Orthorhombic LuScCu2O2SeS from first principles

This crystal was derived from LuScCu2O2Se2 (P4mm) by replacing 50% of the Se by S in an ordered pattern.

Structure relaxed by r2SCAN in the program VASP. Also run on that structure: the hybrid HSE06 (VASP). Relaxed separately: PBEsol (GPAW).

Computing times, on virtual CPUs of a shared Intel Xeon server
Method | k-points | One run
r2SCAN (VASP) | 5×5×5 | not given
PBEsol (GPAW) | 5×5×5 | 18 min on 8 CPUs
mBJ (VASP) | 5×5×5 | not given
LMBJ (VASP) | 5×5×5 | not given
HSE06 (VASP) | 3×3×3 | not given
DSH (VASP) | 3×3×3 | not given
One run is the wall time to compute the 16-atom cell from scratch, at fixed geometry with those k-points, plus any analysis of its bands, orbitals and charges, which differs between methods. One run of DSH (VASP) leaves out the run for its permittivity.

A machine-learned potential finds that this structure, once disturbed, distorts and gains at least 21 meV per atom. The formation energy's elemental references include the S8 molecule.

The crystal is orthorhombic (Imm2). Its primitive cell in extended XYZ format, in Å:
16
Lattice="0 0 -5.2733 -5.2606 0 0 2.6303 8.5157 2.6367" pbc="T T T"
O 1.312 7.409 1.318
O -1.312 7.409 -1.318
O 1.312 7.409 -1.318
O -1.312 7.409 1.318
Sc -2.63 6.449 0
Sc 0 6.444 -2.637
Cu -3.939 3.226 -4.006
Cu -1.322 3.226 -1.267
Cu -3.939 3.226 -1.267
Cu -1.322 3.226 -4.006
S 0 4.738 0
S -2.63 1.614 0
Se -2.63 4.811 -2.637
Se 0 1.593 -2.637
Lu 0 0.053 0
Lu -2.63 0.057 -2.637

At 0 K, the machine-learned potential SevenNet-0 finds it unstable, with imaginary vibration at the zone centre (down to 32i cm⁻¹).

Property | r2SCAN | HSE06 | PBEsol
Band gap (eV) | 1.67 | 2.45 | 1.32
Formation energy (eV/atom) | −2.113 | n/a | −1.943
Volume per atom (Å³) | 14.76 | n/a | 14.31
Harmonic-mean electron mass (m_e) | 1.615 | n/a | n/a
Harmonic-mean hole mass (m_e) | 0.72 | n/a | n/a

In r2SCAN the valence edge is mainly Cu d and S p.